Crystal record: SbBN2 (Cm)

This crystal was built from AlBN2 (Cm; itself made from BN by substitution) by replacing Al by Sb.

We optimised the atoms and lattice with plane-wave rVV10 in the DFT code, keeping the symmetry.

Computing times, on virtual CPUs of a shared Intel Xeon (Granite Rapids) server
Method | k-points | One run
rVV10 | 11×7×11 | 3.3 min on 8 CPUs
r2SCAN+rVV10 | 11×7×11 | 4.1 min on 8 CPUs
One run is the wall time to compute the 16-atom cell from scratch, at fixed geometry with those k-points, plus any analysis of its bands, orbitals and charges, which differs between methods.

An atom moved by 1.1 Å as the cell relaxed, so its bonds may not be those that it was built with. The cell's proportions changed by 45% as it relaxed. The geometry comes from the rVV10 functional, which tends to make lattice constants too large, by up to about 3%.

The crystal is monoclinic (Cm). Its primitive cell in POSCAR format:
SbBN2
1.0
0 2.8808 0
-0.5617 0 4.616
15.7969 -1.4404 0.4782
B N Sb
4 8 4
Direct
0.0389 0.1388 0.0778
0.8976 0.0651 0.7952
0.8457 0.6785 0.6915
0.335 0.21 0.67
0.0344 0.4434 0.0688
0.7159 0.1709 0.4317
0.5432 0.0077 0.0864
0.1866 0.6529 0.3732
0.8411 0.0454 0.6823
0.4144 0.1865 0.8289
0.3328 0.5171 0.6656
0.8968 0.7354 0.7936
0.1688 0.1852 0.3377
0.7349 0.7203 0.4698
0.5737 0.6331 0.1475
0.4401 0.6097 0.8802

Sb has 3 N at 2.05 to 2.23 Å.

Property | rVV10
Formation energy (eV/atom) | 0.004
Volume per atom (Å³) | 13.18

It has no band gap in rVV10.